Relaxed structures: Ge8SiC

Shear strain was applied to Ge8SiC between [100] and [010]. The strain is the decrease of the right angle between them, in hundredths of a radian. Indices refer to the conventional cell of the ordered crystal (Imm2). On the tetragonal axes of the simpler crystal in which C and Si aren't told apart, [010] is of the type <100> and [100] is of the type <100>. Only the atoms relaxed in the strained cells.

Ge8SiC (Imm2), relaxed in r2SCAN+rVV10 (VASP):
{"group": "Imm2", "cell": {"a": 3.838, "b": 3.84, "c": 27.27}, "sites": [["C", "2a", 0, 0, 0.1996], ["Ge", "2a", 0, 0, 0.398], ["Ge", "2a", 0, 0, 0.608], ["Ge", "2a", 0, 0, 0.7912], ["Ge", "2b", 0, 0.5, 0.0546], ["Ge", "2b", 0, 0.5, 0.2378], ["Ge", "2b", 0, 0.5, 0.4518], ["Ge", "2b", 0, 0.5, 0.6613], ["Ge", "2b", 0, 0.5, 0.8444], ["Si", "2a", 0, 0, 0.0032]]}

Ge8SiC (Imm2), +1.12% shear strain between [100] and [010], relaxed in PBE (VASP):
{"group": "C2", "cell": {"a": 5.465, "b": 27.665, "c": 3.884, "beta": 134.64}, "sites": [["C", "2a", 0, 0.1995, 0], ["Ge", "2a", 0, 0.3982, 0], ["Ge", "2a", 0, 0.6081, 0], ["Ge", "2a", 0, 0.7911, 0], ["Ge", "2b", 0, 0.1617, 0.5], ["Ge", "2b", 0, 0.3443, 0.5], ["Ge", "2b", 0, 0.5545, 0.5], ["Ge", "2b", 0, 0.7372, 0.5], ["Ge", "2b", 0, 0.9521, 0.5], ["Si", "2a", 0, 0.0033, 0]]}

Ge8SiC (Imm2), +1.12% shear strain between [100] and [010], relaxed in r2SCAN+rVV10 (VASP):
{"group": "C2", "cell": {"a": 5.399, "b": 27.27, "c": 3.838, "beta": 134.66}, "sites": [["C", "2a", 0, 0.1996, 0], ["Ge", "2a", 0, 0.398, 0], ["Ge", "2a", 0, 0.608, 0], ["Ge", "2a", 0, 0.7912, 0], ["Ge", "2b", 0, 0.1613, 0.5], ["Ge", "2b", 0, 0.3444, 0.5], ["Ge", "2b", 0, 0.5546, 0.5], ["Ge", "2b", 0, 0.7378, 0.5], ["Ge", "2b", 0, 0.9518, 0.5], ["Si", "2a", 0, 0.0032, 0]]}

Ge8SiC (Imm2), +2.25% shear strain between [100] and [010], relaxed in PBE (VASP):
{"group": "C2", "cell": {"a": 5.434, "b": 27.665, "c": 3.884, "beta": 134.32}, "sites": [["C", "2a", 0, 0.1995, 0], ["Ge", "2a", 0, 0.3982, 0], ["Ge", "2a", 0, 0.6081, 0], ["Ge", "2a", 0, 0.7911, 0], ["Ge", "2b", 0, 0.1617, 0.5], ["Ge", "2b", 0, 0.3443, 0.5], ["Ge", "2b", 0, 0.5545, 0.5], ["Ge", "2b", 0, 0.7371, 0.5], ["Ge", "2b", 0, 0.9521, 0.5], ["Si", "2a", 0, 0.0033, 0]]}

Ge8SiC (Imm2), +2.25% shear strain between [100] and [010], relaxed in r2SCAN+rVV10 (VASP):
{"group": "C2", "cell": {"a": 5.368, "b": 27.27, "c": 3.838, "beta": 134.34}, "sites": [["C", "2a", 0, 0.1996, 0], ["Ge", "2a", 0, 0.398, 0], ["Ge", "2a", 0, 0.608, 0], ["Ge", "2a", 0, 0.7912, 0], ["Ge", "2b", 0, 0.1614, 0.5], ["Ge", "2b", 0, 0.3444, 0.5], ["Ge", "2b", 0, 0.5546, 0.5], ["Ge", "2b", 0, 0.7378, 0.5], ["Ge", "2b", 0, 0.9518, 0.5], ["Si", "2a", 0, 0.0032, 0]]}

Ge8SiC (Imm2), +3.38% shear strain between [100] and [010], relaxed in PBE (VASP):
{"group": "C2", "cell": {"a": 5.403, "b": 27.665, "c": 3.884, "beta": 134.0}, "sites": [["C", "2a", 0, 0.1995, 0], ["Ge", "2a", 0, 0.3982, 0], ["Ge", "2a", 0, 0.6081, 0], ["Ge", "2a", 0, 0.7911, 0], ["Ge", "2b", 0, 0.1618, 0.5], ["Ge", "2b", 0, 0.3443, 0.5], ["Ge", "2b", 0, 0.5545, 0.5], ["Ge", "2b", 0, 0.7371, 0.5], ["Ge", "2b", 0, 0.9521, 0.5], ["Si", "2a", 0, 0.0033, 0]]}

Ge8SiC (Imm2), +3.38% shear strain between [100] and [010], relaxed in r2SCAN+rVV10 (VASP):
{"group": "C2", "cell": {"a": 5.337, "b": 27.27, "c": 3.838, "beta": 134.01}, "sites": [["C", "2a", 0, 0.1996, 0], ["Ge", "2a", 0, 0.398, 0], ["Ge", "2a", 0, 0.6081, 0], ["Ge", "2a", 0, 0.7912, 0], ["Ge", "2b", 0, 0.1614, 0.5], ["Ge", "2b", 0, 0.3444, 0.5], ["Ge", "2b", 0, 0.5546, 0.5], ["Ge", "2b", 0, 0.7378, 0.5], ["Ge", "2b", 0, 0.9518, 0.5], ["Si", "2a", 0, 0.0032, 0]]}
